Relaxed structures: GeBiSbS4

A second layer was laid on a sheet of GeBiSbS4, in different stackings. The atoms and the in-plane lattice relaxed, and the threefold axis kept the layers from sliding.

A sheet of GeBiSbS4, two layers, parallel, S over Ge, relaxed in rev-vdW-DF2 (VASP):
14
Lattice="3.8956 0 0 -1.9478 3.3737 0 0 0 35.7427" pbc="T T F"
S 1.948 1.125 6.37
Bi 0 2.249 7.891
S 0 0 9.831
Sb 1.948 1.125 11.631
S 0 2.249 13.108
Ge 0 0 15.278
S 1.948 1.125 16.434
S 0 0 19.367
Bi 1.948 1.125 20.888
S 0 2.249 22.839
Sb 0 0 24.639
S 1.948 1.125 26.12
Ge 0 2.249 28.314
S 0 0 29.463

A sheet of GeBiSbS4, two layers, parallel, S over S, relaxed in rev-vdW-DF2 (VASP):
14
Lattice="3.8931 0 0 -1.9465 3.3715 0 0 0 36.4427" pbc="T T F"
S 1.947 1.124 6.436
Bi 0 2.248 7.958
S 0 0 9.898
Sb 1.947 1.124 11.698
S 0 2.248 13.175
Ge 0 0 15.352
S 1.947 1.124 16.505
S 1.947 1.124 19.994
Bi 0 2.248 21.52
S 0 0 23.474
Sb 1.947 1.124 25.273
S 0 2.248 26.755
Ge 0 0 28.943
S 1.947 1.124 30.094

A sheet of GeBiSbS4, two layers, turned 180°, S over Ge, relaxed in rev-vdW-DF2 (VASP):
14
Lattice="3.8971 0 0 -1.9486 3.375 0 0 0 35.7427" pbc="T T F"
S 1.949 1.125 6.449
Bi 0 2.25 7.968
S 0 0 9.908
Sb 1.949 1.125 11.707
S 0 2.25 13.183
Ge 0 0 15.355
S 1.949 1.125 16.51
S 0 0 19.293
Bi 0 2.25 20.816
S 1.949 1.125 22.767
Sb 0 0 24.565
S 0 2.25 26.045
Ge 1.949 1.125 28.23
S 0 0 29.379

A sheet of GeBiSbS4, two layers, turned 180°, S over a deeper S, relaxed in rev-vdW-DF2 (VASP):
14
Lattice="3.8969 0 0 -1.9485 3.3748 0 0 0 35.7427" pbc="T T F"
S 1.948 1.125 6.457
Bi 0 2.25 7.977
S 0 0 9.916
Sb 1.948 1.125 11.716
S 0 2.25 13.192
Ge 0 0 15.367
S 1.948 1.125 16.522
S 0 2.25 19.281
Bi 1.948 1.125 20.803
S 0 0 22.755
Sb 0 2.25 24.554
S 1.948 1.125 26.034
Ge 0 0 28.226
S 0 2.25 29.375
